Relaxed structures: HgZn5Te6

In HgZn5Te6, every Zn atom was replaced by Be, Mg or Cd. Each began in the structure of HgZn5Te6, and the atoms and the lattice relaxed within its symmetry.

HgZn5Te6 (Cm), relaxed in LDA (CP2K):
{"group": "Cm", "cell": {"a": 7.465, "b": 12.934, "c": 7.467, "beta": 109.46}, "sites": [["Hg", "2a", 0.4176, 0, 0.2501], ["Te", "2a", 0.0236, 0, 0.1185], ["Te", "2a", 0.0457, 0.5, 0.6446], ["Te", "4b", 0.0418, 0.1656, 0.6235], ["Te", "4b", 0.0485, 0.3238, 0.1199], ["Zn", "2a", 0.4165, 0.5, 0.7483], ["Zn", "4b", 0.4156, 0.1696, 0.7491], ["Zn", "4b", 0.4175, 0.3341, 0.2518]]}

HgBe5Te6 (Cm), relaxed in PBEsol (VASP):
{"group": "Cm", "cell": {"a": 7.049, "b": 12.219, "c": 7.045, "beta": 109.36}, "sites": [["Be", "2a", 0.414, 0.5, 0.7495], ["Be", "4b", 0.4157, 0.1717, 0.7496], ["Be", "4b", 0.4178, 0.3347, 0.2513], ["Hg", "2a", 0.4194, 0, 0.2477], ["Te", "2a", 0.0061, 0, 0.1142], ["Te", "2a", 0.0487, 0.5, 0.6621], ["Te", "4b", 0.0408, 0.1649, 0.6219], ["Te", "4b", 0.0566, 0.3135, 0.1154]]}

HgMg5Te6 (Cm), relaxed in r2SCAN (VASP):
{"group": "Cm", "cell": {"a": 7.935, "b": 13.743, "c": 7.936, "beta": 109.48}, "sites": [["Hg", "2a", 0.0836, 0.5, 0.7498], ["Mg", "2a", 0.082, 0, 0.2513], ["Mg", "4b", 0.0829, 0.1666, 0.7483], ["Mg", "4b", 0.0843, 0.3327, 0.2511], ["Te", "2a", 0.4559, 0, 0.368], ["Te", "2a", 0.4652, 0.5, 0.8776], ["Te", "4b", 0.4563, 0.1697, 0.8772], ["Te", "4b", 0.4582, 0.3334, 0.375]]}

HgMg5Te6 (Cm), relaxed in PBEsol (VASP):
{"group": "Cm", "cell": {"a": 7.903, "b": 13.688, "c": 7.905, "beta": 109.49}, "sites": [["Hg", "2a", 0.0836, 0.5, 0.7495], ["Mg", "2a", 0.0819, 0, 0.2512], ["Mg", "4b", 0.0829, 0.1667, 0.7486], ["Mg", "4b", 0.0843, 0.333, 0.251], ["Te", "2a", 0.4563, 0, 0.3701], ["Te", "2a", 0.4631, 0.5, 0.8769], ["Te", "4b", 0.4571, 0.1686, 0.8767], ["Te", "4b", 0.4582, 0.3332, 0.3749]]}

HgCd5Te6 (Cm), relaxed in r2SCAN (VASP):
{"group": "Cm", "cell": {"a": 8.035, "b": 13.917, "c": 8.037, "beta": 109.48}, "sites": [["Cd", "2a", 0.083, 0, 0.2503], ["Cd", "4b", 0.0832, 0.1667, 0.7496], ["Cd", "4b", 0.0836, 0.3333, 0.2502], ["Hg", "2a", 0.0834, 0.5, 0.7499], ["Te", "2a", 0.4579, 0, 0.3739], ["Te", "2a", 0.4594, 0.5, 0.8755], ["Te", "4b", 0.458, 0.1671, 0.8754], ["Te", "4b", 0.4583, 0.3333, 0.375]]}

HgCd5Te6 (Cm), relaxed in PBEsol (VASP):
{"group": "Cm", "cell": {"a": 7.957, "b": 13.778, "c": 7.958, "beta": 109.49}, "sites": [["Cd", "2a", 0.0831, 0, 0.2502], ["Cd", "4b", 0.0832, 0.1667, 0.7496], ["Cd", "4b", 0.0836, 0.3333, 0.2502], ["Hg", "2a", 0.0834, 0.5, 0.7499], ["Te", "2a", 0.458, 0, 0.374], ["Te", "2a", 0.4593, 0.5, 0.8755], ["Te", "4b", 0.458, 0.1671, 0.8754], ["Te", "4b", 0.4583, 0.3333, 0.375]]}

HgCd5Te6 (Cm), relaxed in LDA (CP2K):
{"group": "Cm", "cell": {"a": 7.904, "b": 13.689, "c": 7.906, "beta": 109.49}, "sites": [["Cd", "2a", 0.0832, 0, 0.2502], ["Cd", "4b", 0.0833, 0.1667, 0.7498], ["Cd", "4b", 0.0835, 0.3332, 0.2501], ["Hg", "2a", 0.0834, 0.5, 0.7497], ["Te", "2a", 0.458, 0, 0.3739], ["Te", "2a", 0.4593, 0.5, 0.8755], ["Te", "4b", 0.4581, 0.1671, 0.8754], ["Te", "4b", 0.4583, 0.3334, 0.3751]]}
